Relaxed structures: Pb4S3Se

One point defect at a time was put into Pb4S3Se: Se vacancy; Se-on-Pb antisite (next to 4 S and 2 Se); S-on-Pb antisite (next to 5 S and 1 Se). The perfect cell has 32 atoms. Its lattice was held, and the atoms relaxed.

Pb4S3Se (Fmm2), relaxed in r2SCAN:
{"group": "Fmm2", "cell": {"a": 8.534, "b": 12.028, "c": 8.591}, "sites": [["Pb", "8c", 0, 0.2444, 0.1283], ["Pb", "8d", 0.249, 0, 0.8764], ["S", "4a", 0, 0, 0.1228], ["S", "8b", 0.25, 0.25, 0.3721], ["Se", "4a", 0, 0, 0.6236]]}

A neutral Se vacancy in Pb4S3Se (Fmm2), 32-atom cell, relaxed in r2SCAN:
{"group": "Immm", "cell": {"a": 8.591, "b": 12.028, "c": 17.067}, "sites": [["Pb", "4g", 0, 0.2499, 0], ["Pb", "4h", 0, 0.2551, 0.5], ["Pb", "8l", 0, 0.2454, 0.2506], ["Pb", "8m", 0.239, 0, 0.119], ["Pb", "8m", 0.2473, 0.5, 0.1264], ["S", "2b", 0, 0.5, 0.5], ["S", "2d", 0, 0.5, 0], ["S", "4i", 0, 0, 0.247], ["S", "16o", 0.2482, 0.2497, 0.1247], ["Se", "2c", 0, 0, 0.5], ["Se", "4j", 0, 0.5, 0.2571]]}

A neutral Se vacancy in Pb4S3Se (Fmm2), 32-atom cell, relaxed in PBEsol:
{"group": "Immm", "cell": {"a": 8.447, "b": 11.879, "c": 16.883}, "sites": [["Pb", "4g", 0, 0.2507, 0], ["Pb", "4h", 0, 0.2548, 0.5], ["Pb", "8l", 0, 0.2454, 0.2507], ["Pb", "8m", 0.2382, 0, 0.1185], ["Pb", "8m", 0.2474, 0.5, 0.1269], ["S", "2b", 0, 0.5, 0.5], ["S", "2d", 0, 0.5, 0], ["S", "4i", 0, 0, 0.2472], ["S", "16o", 0.2483, 0.2497, 0.1247], ["Se", "2c", 0, 0, 0.5], ["Se", "4j", 0, 0.5, 0.2586]]}

A neutral Se-on-Pb antisite (next to 4 S and 2 Se) in Pb4S3Se (Fmm2), 32-atom cell, relaxed in r2SCAN:
32
Lattice="0 0 -8.5912 -8.5337 6.0141 4.2956 8.5337 6.0141 4.2956" pbc="T T T"
Pb -0.001 3.155 -5.373
Pb -2.075 6.014 -3.314
S -2.129 3.017 -3.211
S 2.133 3.349 -3.222
Pb -6.4 6.014 -3.224
Se 2.14 6.014 -3.227
Pb 6.347 6.014 -3.134
Se 0.238 6.014 -1.324
Pb 0.002 2.954 -1.064
Pb -4.267 3.063 -1.085
Pb 4.271 3.155 -1.072
S -4.404 6.014 -1.097
Pb 4.271 8.873 -1.072
Pb -4.267 8.965 -1.085
Pb 0.002 9.074 -1.064
Se 8.502 6.014 -0.992
S 4.523 6.014 -0.815
Pb -2.168 6.014 1
S -2.14 2.998 1.064
S 2.133 3.019 1.074
Pb -6.399 6.014 1.073
Pb 2.134 6.014 1.07
Pb 6.438 6.014 1.145
S -2.14 9.031 1.064
S 2.133 9.009 1.074
S -0.26 6.014 2.968
Se -4.24 6.014 3.144
Pb -0.001 8.873 3.219
S -8.403 6.014 3.253
Se 4.024 6.014 3.477
S 2.133 8.68 5.369
S -2.129 9.011 5.38

A neutral Se-on-Pb antisite (next to 4 S and 2 Se) in Pb4S3Se (Fmm2), 32-atom cell, relaxed in PBEsol:
32
Lattice="0 0 -8.4472 -8.4415 5.9395 4.2236 8.4415 5.9395 4.2236" pbc="T T T"
Pb -0.004 3.1 -5.28
S -2.107 2.973 -3.157
S 2.11 3.301 -3.168
Pb -6.331 5.939 -3.168
Pb -2.071 5.939 -3.243
Se 2.111 5.939 -3.168
Pb 6.292 5.939 -3.093
Se 0.232 5.939 -1.3
Pb 0.004 2.911 -1.051
Pb -4.224 3.029 -1.061
Pb 4.225 3.1 -1.056
S -4.328 5.939 -1.084
Pb -4.224 8.85 -1.061
Pb 4.225 8.779 -1.056
Pb 0.004 8.968 -1.051
Se 8.404 5.939 -0.979
S 4.437 5.939 -0.838
S -2.114 2.966 1.045
Pb -2.108 5.939 0.964
S -2.114 8.912 1.045
S 2.11 2.974 1.056
Pb -6.331 5.939 1.056
Pb 2.111 5.939 1.056
Pb 6.329 5.939 1.148
S 2.11 8.905 1.056
S -0.217 5.939 2.951
Se -4.183 5.939 3.091
S -8.335 5.939 3.197
Pb -0.004 8.779 3.167
Se 3.989 5.939 3.412
S 2.11 8.578 5.28
S -2.107 8.906 5.291

A neutral S-on-Pb antisite (next to 5 S and 1 Se) in Pb4S3Se (Fmm2), 32-atom cell, spin-polarized, relaxed in r2SCAN:
32
Lattice="0 0 -8.5912 -8.5337 6.0141 4.2956 8.5337 6.0141 4.2956" pbc="T T T"
Pb 0.029 3.113 -5.368
S 4.267 3.569 -5.368
S -2.163 2.881 -3.266
Pb -6.373 6.146 -3.228
Pb -2.161 6.146 -3.228
Pb 2.075 6.081 -3.162
Pb 6.459 6.081 -3.162
S 2.009 2.915 -3.093
Pb 0.008 2.928 -1.074
Pb 4.267 3.103 -1.073
Pb -4.267 3.183 -1.073
S -4.267 5.88 -1.074
Se 0.014 5.964 -1.074
S 4.267 5.968 -1.074
Pb 4.267 8.95 -1.074
Pb -0.029 9.127 -1.073
S 2.01 2.915 0.944
Pb 2.074 6.08 1.014
Pb 6.459 6.08 1.014
S 2.163 8.895 1.029
S -2.164 2.881 1.117
Pb -6.373 6.146 1.08
Pb -2.161 6.146 1.08
S -2.009 8.929 1.203
Se 4.267 5.699 3.221
Se -4.267 5.982 3.221
S 0.001 5.958 3.222
Pb -0.008 8.942 3.222
Se -0.014 11.978 3.221
S -2.01 8.929 5.24
S 2.164 8.895 5.413
S -0.001 11.972 7.517

A neutral S-on-Pb antisite (next to 5 S and 1 Se) in Pb4S3Se (Fmm2), 32-atom cell, spin-polarized, relaxed in PBEsol:
32
Lattice="0 0 -8.4472 -8.4415 5.9395 4.2236 8.4415 5.9395 4.2236" pbc="T T T"
Pb 0.025 3.055 -5.279
S 4.221 3.458 -5.278
S -2.139 2.899 -3.2
Pb -6.307 6.031 -3.163
Pb -2.135 6.031 -3.163
S 1.998 2.928 -3.061
Pb 2.068 5.964 -3.13
Pb 6.373 5.964 -3.13
Pb 0.015 2.89 -1.056
Pb 4.221 3.05 -1.056
Pb -4.221 3.112 -1.056
S -4.221 5.818 -1.056
Se 0 5.9 -1.056
S 4.221 5.906 -1.056
Pb 4.221 8.839 -1.056
Pb -0.025 8.994 -1.056
S 1.998 2.928 0.949
Pb 2.068 5.964 1.018
Pb 6.373 5.964 1.018
S 2.139 8.838 1.023
S -2.139 2.899 1.088
Pb -6.307 6.031 1.051
Pb -2.134 6.031 1.051
S -1.998 8.868 1.162
Se 4.221 5.619 3.168
Se -4.221 5.913 3.168
S -0.002 5.898 3.168
Pb -0.015 8.829 3.168
Se 0 11.84 3.168
S -1.998 8.868 5.173
S 2.139 8.838 5.312
S 0.002 11.837 7.391
